Computed properties of Co2PBr (P-6m2)

The starting structure is that of MnTe (P6_3/mmc), with Mn replaced by Co and Te replaced by equal parts of P and Br in one ordered arrangement.

Method
Structure relaxed by PBE in the program Quantum ESPRESSO. Also run on that structure: r2SCAN (VASP). Relaxed separately: the machine-learned potential PET-OMat-S and PBEsol (VASP).

Computing times, on virtual CPUs of a shared server
Method | k-points | One run
PBE (Quantum ESPRESSO) | 12×12×6 | 32 s on 4 CPUs
PBEsol (VASP) | 12×12×6 | not given
r2SCAN (VASP) | 12×12×6 | not given
PET-OMat-S | n/a | under 1 s on 1 CPU
One run is the wall time to compute the 4-atom cell from scratch, at fixed geometry with those k-points, plus any analysis of its bands, orbitals and charges, which differs between methods.

The density of states is a broadened average over interpolated bands, and can be 20% or more from the value at the Fermi level itself. The orbitals' densities at the program's own Fermi level add up to more than the PBE density of states. Two such values in three are over 10% too low, and some by half. The properties listed below are for a state with no moment on Co. The formation energy's elemental references include the Br2 molecule and orthorhombic P.

Structure
The crystal is hexagonal (P-6m2). Its primitive cell in POSCAR format:
Co2PBr
1.0
3.2591 0 0
-1.6295 2.8225 0
0 0 6.3077
P Co Br
1 2 1
Direct
0 0 0
0.6667 0.3333 0.8084
0.6667 0.3333 0.1916
0.3333 0.6667 0.5

Properties
Property | Method and value
Formation energy (eV/atom) | PBE gives −0.130, PET-OMat-S gives −0.205, PBEsol gives −0.257
Bulk modulus (GPa) | PET-OMat-S gives 107
Density of states within 0.4 eV of E_F (states/eV per atom) | PBE gives 0.65, r2SCAN gives 0.50, PBEsol gives 0.58
Shear modulus (GPa) | PET-OMat-S gives 28

Stability
At 0 K, PBE in the program VASP finds no imaginary vibration at the zone centre.